Relaxed structures: IrIn2O6

One point defect at a time was put into IrIn2O6: O vacancy (next to 1 Ir); In vacancy; F interstitial. The perfect cell has 36 atoms. Its lattice was held, and the atoms relaxed.

A neutral O vacancy (next to 1 Ir) in IrIn2O6 (Pnnm), 36-atom cell, relaxed in r2SCAN:
35
Lattice="-4.976 5.472 0 -4.976 -5.472 0 4.976 0 8.7037" pbc="T T T"
Ir -4.984 -2.692 0
O -5.957 -1.043 0
O -0.801 -0.862 0
O -4 1.045 0
Ir -4.93 2.779 0
O -0.969 1.823 1.347
O -6.045 1.956 1.343
O -3.952 -1.843 1.364
O -3.864 3.569 1.365
In -4.975 0.066 1.69
In -0.065 -0.098 1.825
In -2.529 -2.722 2.685
In -2.44 2.687 2.671
O -3.539 -4.629 2.888
O -1.49 -0.883 3.05
O -6.409 -0.849 2.966
O -3.562 0.832 3.065
O -1.519 -3.801 4.317
O -3.497 3.764 4.29
Ir -2.519 5.457 4.288
O -3.497 -1.708 4.414
Ir -2.519 -0.015 4.416
O -1.519 1.671 4.387
O 1.414 0.832 5.638
O -1.433 -0.849 5.738
O -1.49 4.589 5.654
O -3.539 0.843 5.815
In -2.44 -2.785 6.033
In -2.529 2.75 6.019
In -5.041 -0.098 6.879
In 0.001 0.066 7.014
O -3.864 -1.903 7.339
O 1.024 -1.843 7.339
O -0.969 -3.649 7.357
O -1.069 1.956 7.36

A neutral O vacancy (next to 1 Ir) in IrIn2O6 (Pnnm), 36-atom cell, relaxed in PBEsol:
35
Lattice="-4.9888 5.4728 0 -4.9888 -5.4728 0 4.9888 0 8.7016" pbc="T T T"
Ir -5.011 -2.691 0
O -5.963 -1.045 0
O -4.017 1.06 0
Ir -4.945 2.777 0
O -5.796 4.586 0
O -0.974 1.82 1.342
O -6.054 1.956 1.344
O -3.97 -1.849 1.361
O -3.875 3.572 1.361
In -4.986 0.066 1.701
In -0.058 -0.096 1.823
In -2.536 -2.721 2.674
In -2.451 2.689 2.669
O -3.546 -4.63 2.894
O -6.427 -0.854 2.965
O -1.493 -0.88 3.045
O -3.566 0.838 3.061
O -1.528 -3.814 4.311
O -3.499 3.781 4.293
Ir -2.522 5.459 4.288
O -3.499 -1.692 4.408
Ir -2.522 -0.014 4.413
O -1.528 1.659 4.391
O 1.423 0.838 5.64
O -1.438 -0.854 5.737
O -1.493 4.592 5.657
O -3.546 0.843 5.807
In -2.451 -2.784 6.032
In -2.536 2.752 6.028
In -5.047 -0.096 6.879
In 0.002 0.066 7
O -3.875 -1.901 7.34
O 1.018 -1.849 7.341
O -0.974 -3.653 7.36
O -1.065 1.956 7.358

A neutral In vacancy in IrIn2O6 (Pnnm), 36-atom cell, relaxed in r2SCAN:
35
Lattice="-4.976 5.472 0 -4.976 -5.472 0 4.976 0 8.7037" pbc="T T T"
Ir -5.008 -2.816 0.066
Ir -4.944 2.816 0.066
O -1.162 2.022 1.264
O -3.814 3.45 1.264
O -3.932 -1.919 1.401
O -6.02 1.919 1.401
In -4.976 0 1.702
In -2.488 -2.736 2.665
In -2.488 2.736 2.808
O -6.451 -0.841 2.97
O -3.501 0.841 2.97
O -3.599 -4.683 3.065
O -1.377 -0.789 3.065
Ir -2.399 -0.033 4.317
Ir 2.399 0.033 4.317
O -1.538 -3.796 4.365
O -3.438 -1.675 4.365
O -1.482 1.678 4.403
O -3.494 3.793 4.403
O -3.52 0.821 5.648
O -1.456 4.651 5.648
O -1.434 -0.849 5.756
O 1.434 0.849 5.756
In -2.488 -2.736 6.081
In -2.488 2.736 6.116
In -4.976 0 6.937
In 0 0 7.036
O -1.059 -3.638 7.347
O -3.917 -1.834 7.347
O 1.016 -1.89 7.372
O -1.016 1.89 7.372
O -3.862 1.268 8.498
O -1.114 4.204 8.498
O -0.932 -1.094 8.697
O 0.932 1.094 8.697

A neutral In vacancy in IrIn2O6 (Pnnm), 36-atom cell, relaxed in PBEsol:
35
Lattice="-4.9888 5.4728 0 -4.9888 -5.4728 0 4.9888 0 8.7016" pbc="T T T"
Ir -5.021 -2.805 0.058
Ir -4.957 2.805 0.058
O -1.162 2.029 1.268
O -3.827 3.444 1.268
O -3.944 -1.912 1.392
O -6.033 1.912 1.392
In -4.989 0 1.702
In -2.494 -2.736 2.659
In -2.494 2.736 2.801
O -6.459 -0.838 2.981
O -3.518 0.838 2.981
O -3.586 -4.672 3.057
O -1.403 -0.801 3.057
Ir -2.422 -0.035 4.321
Ir 2.422 0.035 4.321
O -1.533 -3.805 4.374
O -3.456 -1.668 4.374
O -1.495 1.663 4.399
O -3.494 3.809 4.399
O -1.443 -0.848 5.749
O -3.53 0.828 5.657
O 1.443 0.848 5.749
O -1.459 4.645 5.657
In -2.494 -2.736 6.084
In -2.494 2.736 6.113
In -4.989 0 6.938
In 0 0 7.021
O -1.065 -3.637 7.352
O 1.017 -1.886 7.363
O -3.924 -1.836 7.352
O -1.017 1.886 7.363
O -3.882 1.271 8.505
O -1.107 4.201 8.505
O -0.935 -1.095 8.687
O 0.935 1.095 8.687

A neutral F interstitial in IrIn2O6 (Pnnm), 36-atom cell, relaxed in r2SCAN:
37
Lattice="-4.976 5.472 0 -4.976 -5.472 0 4.976 0 8.7037" pbc="T T T"
Ir -5.029 -2.87 0.039
O -5.989 -1.143 0.134
O -1.079 -1.144 0.053
O -3.849 -2.045 1.283
O -3.947 3.498 1.321
O -1.072 1.749 1.402
O -5.999 1.769 1.396
In -4.78 -0.1 1.581
In -0.029 -0.132 1.699
In -2.625 2.554 2.601
In -2.498 -2.877 2.684
O -3.592 -4.719 2.987
O -3.491 0.698 3.007
O -1.436 -1.005 3.069
O -5.825 -1.834 3.159
O -6.203 -0.521 3.245
O -3.411 3.645 4.278
O -3.503 -1.826 4.391
Ir -2.503 -0.206 4.426
Ir 2.372 -0.027 4.443
O -1.646 -3.807 4.493
F -1.429 1.529 4.473
O -3.588 0.748 5.682
O 1.233 0.728 5.734
O -1.521 -1.015 5.81
O -1.559 4.544 5.799
In -2.606 2.67 6.074
In -2.624 -2.872 6.156
In -5.068 -0.068 7.026
In -0.132 -0.117 7.104
O 0.908 -2.014 7.325
O -1.167 -3.69 7.425
O -1.164 1.808 7.361
O 0.932 3.526 7.353
O 0.981 1.001 8.622
O -4.049 0.914 8.683
Ir -0.091 2.651 8.7

A neutral F interstitial in IrIn2O6 (Pnnm), 36-atom cell, relaxed in PBEsol:
37
Lattice="-4.9888 5.4728 0 -4.9888 -5.4728 0 4.9888 0 8.7016" pbc="T T T"
Ir -5.051 -2.863 0.039
O -1.076 -1.153 0.055
O -6.004 -1.148 0.129
O -3.878 -2.036 1.293
O -3.957 3.505 1.318
O -6.009 1.77 1.392
O -1.076 1.761 1.409
In -4.791 -0.085 1.57
In -0.034 -0.127 1.709
In -2.641 2.556 2.602
In -2.503 -2.877 2.669
O -3.573 -4.733 2.975
O -3.499 0.699 3.007
O -1.44 -1.01 3.071
O -5.838 -1.866 3.2
O -6.197 -0.551 3.256
O -3.416 3.655 4.282
O -3.513 -1.818 4.38
Ir -2.517 -0.209 4.422
Ir 2.392 -0.032 4.439
O -1.651 -3.816 4.488
F -1.434 1.501 4.475
O -3.593 0.748 5.683
O 1.239 0.729 5.718
O -1.532 -1.021 5.806
O -1.569 4.547 5.805
In -2.617 2.668 6.083
In -2.634 -2.876 6.154
In -5.08 -0.061 7.023
In -0.137 -0.113 7.086
O 0.905 -2.009 7.328
O 0.932 3.534 7.344
O -1.174 -3.689 7.427
O -1.164 1.811 7.359
O 0.984 1.021 8.606
O -4.073 0.933 8.688
Ir -0.086 2.658 8.693
